Relaxed structures: SnGe2Si5

One point defect at a time was put into SnGe2Si5: Ge vacancy; Si-on-Ge antisite. The perfect cell has 32 atoms. Its lattice was held, and the atoms relaxed.

SnGe2Si5 (I-42m), relaxed in r2SCAN:
{"group": "I-42m", "cell": {"a": 5.639, "c": 11.243}, "sites": [["Ge", "4d", 0, 0.5, 0.25], ["Si", "2a", 0, 0, 0], ["Si", "8i", 0.2336, 0.2336, 0.8717], ["Sn", "2b", 0, 0, 0.5]]}

A neutral Ge vacancy in SnGe2Si5 (I-42m), 32-atom cell, relaxed in r2SCAN:
{"group": "I-4", "cell": {"a": 7.975, "c": 22.487}, "sites": [["Ge", "2a", 0, 0, 0], ["Ge", "2b", 0, 0, 0.5], ["Ge", "2c", 0, 0.5, 0.25], ["Ge", "4e", 0, 0, 0.2479], ["Ge", "4f", 0, 0.5, 0.002], ["Si", "8g", 0.0157, 0.2598, 0.6966], ["Si", "8g", 0.0159, 0.2506, 0.1881], ["Si", "8g", 0.0163, 0.754, 0.4373], ["Si", "8g", 0.0172, 0.748, 0.9391], ["Si", "8g", 0.243, 0.252, 0.6275], ["Sn", "8g", 0.2431, 0.747, 0.6272]]}

A neutral Ge vacancy in SnGe2Si5 (I-42m), 32-atom cell, relaxed in PBEsol:
{"group": "I-4", "cell": {"a": 7.959, "c": 22.442}, "sites": [["Ge", "2a", 0, 0, 0], ["Ge", "2b", 0, 0, 0.5], ["Ge", "2c", 0, 0.5, 0.25], ["Ge", "4e", 0, 0, 0.2495], ["Ge", "4f", 0, 0.5, 0.0048], ["Si", "8g", 0.0151, 0.2795, 0.7032], ["Si", "8g", 0.0159, 0.2486, 0.188], ["Si", "8g", 0.0166, 0.746, 0.9396], ["Si", "8g", 0.0184, 0.7577, 0.4349], ["Si", "8g", 0.2377, 0.2571, 0.6293], ["Sn", "8g", 0.2381, 0.7454, 0.6286]]}

A neutral Si-on-Ge antisite in SnGe2Si5 (I-42m), 32-atom cell, relaxed in r2SCAN:
{"group": "I-4", "cell": {"a": 7.975, "c": 22.487}, "sites": [["Ge", "2a", 0, 0, 0], ["Ge", "2b", 0, 0, 0.5], ["Ge", "2c", 0, 0.5, 0.25], ["Ge", "4e", 0, 0, 0.2499], ["Ge", "4f", 0, 0.5, 0.0006], ["Si", "2d", 0, 0.5, 0.75], ["Si", "8g", 0.0163, 0.7496, 0.9393], ["Si", "8g", 0.0163, 0.2499, 0.189], ["Si", "8g", 0.0164, 0.7509, 0.4387], ["Si", "8g", 0.0165, 0.2534, 0.6902], ["Si", "8g", 0.2492, 0.2508, 0.6252], ["Sn", "8g", 0.2492, 0.7494, 0.6253]]}

A neutral Si-on-Ge antisite in SnGe2Si5 (I-42m), 32-atom cell, relaxed in PBEsol:
{"group": "I-4", "cell": {"a": 7.959, "c": 22.442}, "sites": [["Ge", "2a", 0, 0, 0], ["Ge", "2b", 0, 0, 0.5], ["Ge", "2c", 0, 0.5, 0.25], ["Ge", "4e", 0, 0, 0.2499], ["Ge", "4f", 0, 0.5, 0.0007], ["Si", "2d", 0, 0.5, 0.75], ["Si", "8g", 0.0165, 0.7496, 0.9394], ["Si", "8g", 0.0165, 0.2499, 0.189], ["Si", "8g", 0.0166, 0.751, 0.4386], ["Si", "8g", 0.0167, 0.2535, 0.6902], ["Si", "8g", 0.2491, 0.2509, 0.6253], ["Sn", "8g", 0.249, 0.7492, 0.6253]]}
